Relaxed structures: SnGe3

One point defect at a time was put into SnGe3: Ge vacancy (site 3 of 6); Ge-on-Sn antisite (site 2 of 2). The perfect cell has 32 atoms. Its lattice was held, and the atoms relaxed.

A neutral Ge vacancy (site 3 of 6) in SnGe3 (P3m1), 32-atom cell, relaxed in PBEsol (GPAW):
{"group": "P3m1", "cell": {"a": 8.337, "c": 13.667}, "sites": [["Ge", "1a", 0, 0, 0.4065], ["Ge", "1a", 0, 0, 0.5872], ["Ge", "1b", "1/3", "2/3", 0.6494], ["Ge", "1c", "2/3", "1/3", 0.1689], ["Ge", "1c", "2/3", "1/3", 0.3506], ["Ge", "3d", 0.0002, 0.5001, 0.592], ["Ge", "3d", 0.0004, 0.5002, 0.4086], ["Ge", "3d", 0.1584, 0.3169, 0.1647], ["Ge", "3d", 0.1656, 0.3311, 0.3487], ["Ge", "3d", 0.3295, 0.1647, 0.6487], ["Ge", "3d", 0.508, 0.0159, 0.9015], ["Sn", "1a", 0, 0, 0.0628], ["Sn", "1b", "1/3", "2/3", 0.846], ["Sn", "3d", 0.0049, 0.5024, 0.0945], ["Sn", "3d", 0.2716, 0.1358, 0.8484]]}

A neutral Ge-on-Sn antisite (site 2 of 2) in SnGe3 (P3m1), 32-atom cell, relaxed in PBEsol (GPAW):
{"group": "P3m1", "cell": {"a": 8.337, "c": 13.667}, "sites": [["Ge", "1a", 0, 0, 0.6507], ["Ge", "1a", 0, 0, 0.837], ["Ge", "1b", "1/3", "2/3", 0.1674], ["Ge", "1b", "1/3", "2/3", 0.3514], ["Ge", "1c", "2/3", "1/3", 0.4063], ["Ge", "1c", "2/3", "1/3", 0.5868], ["Ge", "1c", "2/3", "1/3", 0.908], ["Ge", "3d", 0.16, 0.3199, 0.903], ["Ge", "3d", 0.1659, 0.3319, 0.5893], ["Ge", "3d", 0.1661, 0.3322, 0.4081], ["Ge", "3d", 0.3322, 0.1661, 0.1704], ["Ge", "3d", 0.3327, 0.1663, 0.3518], ["Ge", "3d", 0.5001, 0.0003, 0.6422], ["Sn", "1c", "2/3", "1/3", 0.0998], ["Sn", "3d", 0.1656, 0.3311, 0.096], ["Sn", "3d", 0.5002, 0.0003, 0.8367]]}
